Crystal record: NiZnO2 (P1)

NiZnO2 was derived from MnZnO2 (Cm; itself made from ZnO by substitution) by replacing Mn by Ni.

How was it computed?
Structure relaxed by PBE in a DFT program. Also run on that structure: the hybrid HSE06 and r2SCAN+rVV10.

Computing times, on virtual CPUs of a shared Intel Xeon (Granite Rapids) server
Method | k-points | One run
PBE | 6×6×5 | 2.3 min on 16 CPUs
r2SCAN+rVV10 | 6×6×5 | 4.5 min on 6 CPUs
HSE06 | 3×3×3 | 6.5 min on 6 CPUs
One run is the wall time to compute the 16-atom cell from scratch, at fixed geometry with those k-points, plus any analysis of its bands, orbitals and charges, which differs between methods.

The cell's proportions changed by 23% as it relaxed. Bulk NiZnO2 was computed with one antiparallel order, which can lower its symmetry. At its relaxed geometry under PBE, the parallel order ends about 20 meV per magnetic atom higher, and no other order was tried.

Where are the atoms?
data_NiZnO2
_symmetry_space_group_name_H-M 'P1'
_symmetry_Int_Tables_number 1
_cell_length_a 3.209
_cell_length_b 5.768
_cell_length_c 5.798
_cell_angle_alpha 107.62
_cell_angle_beta 104.94
_cell_angle_gamma 104.65
loop_
_atom_site_label
_atom_site_fract_x
_atom_site_fract_y
_atom_site_fract_z
O1 0.6512 0.0823 0.2084
O2 0.3458 0.081 0.6231
O3 0.685 0.64 0.6971
O4 0.3197 0.5146 0.1501
Ni1 0.6522 0.8683 0.4226
Ni2 0.3207 0.2955 0.3664
Zn1 0.3484 0.8556 0.8441
Zn2 0.677 0.4232 0.9275

Zn has 4 O at 1.93 to 2.09 Å; Ni has 5 O at 1.97 to 2.35 Å.

What does the calculation predict?
Property | Method and value
Band gap (eV) | PBE gives 0.25, HSE06 gives 2.33, r2SCAN+rVV10 gives 0.78
Formation energy (eV/atom) | PBE gives −0.900
Volume per atom (Å³) | PBE gives 11.53
Harmonic-mean electron mass (m_e) | r2SCAN+rVV10 gives 0.260

The PBE gap is so narrow that the bands may be crossed or inverted.

What is known of its stability?
The machine-learned potential CHGNet 0.3.0 relaxes the crystal into a higher symmetry, or very nearly so.